Orthorhombic Ti2TaPd3Si3 from first principles

Ti2TaPd3Si3 was derived from Ti2TaPd3Ge3 (Amm2; itself made from TiPdGe by substitution) by replacing Ge by Si.

Structure relaxed by r2SCAN in the program VASP. Also run on that structure: PBE (GPAW). Relaxed separately: the machine-learned potential SevenNet-0.

Computing times, on virtual CPUs of a shared server
Method | k-points | One run
r2SCAN (VASP) | 9×6×6 | not given
r2SCAN (GPAW) | 9×6×6 | 4.1 min on 8 CPUs
PBE (GPAW) | 9×6×6 | 2.3 min on 4 CPUs
LAK (VASP) | 9×6×6 | not given
SevenNet-0 | n/a | under 1 s on 1 CPU
One run is the wall time to compute the 9-atom cell from scratch, at fixed geometry with those k-points, plus any analysis of its bands, orbitals and charges, which differs between methods.

The density of states is a broadened average over interpolated bands, and can be 20% or more from the value at the Fermi level itself. The k-mesh alone can make changes of about 3% in the density of states, so its trend here is hardly resolved.

The crystal is orthorhombic (Amm2). Its primitive cell in POSCAR format:
Ti2TaPd3Si3
1.0
3.7494 0 0
0 5.537 3.2202
0 -5.537 3.2202
Ti Si Pd Ta
2 3 3 1
Direct
0 0.5847 0.998
0 0.998 0.5847
0.5 0.6639 0.3337
0 0.0044 0.0044
0.5 0.3337 0.6639
0.5 0.7485 0.7485
0.5 0.2578 0.9945
0.5 0.9945 0.2578
0 0.4146 0.4146

Property | r2SCAN | SevenNet-0 | PBE
Formation energy (eV/atom) | −0.759 | −0.789 | n/a
Volume per atom (Å³) | 14.86 | 15.07 | n/a
Bulk modulus (GPa) | n/a | 162 | n/a
Density of states within 0.4 eV of E_F (states/eV per atom) | 0.52 | n/a | 0.58

It has no band gap in r2SCAN, and the states at the Fermi level are mainly Ti d and Pd d.

At 0 K, SevenNet-0 finds no imaginary vibration in a supercell of 72 atoms.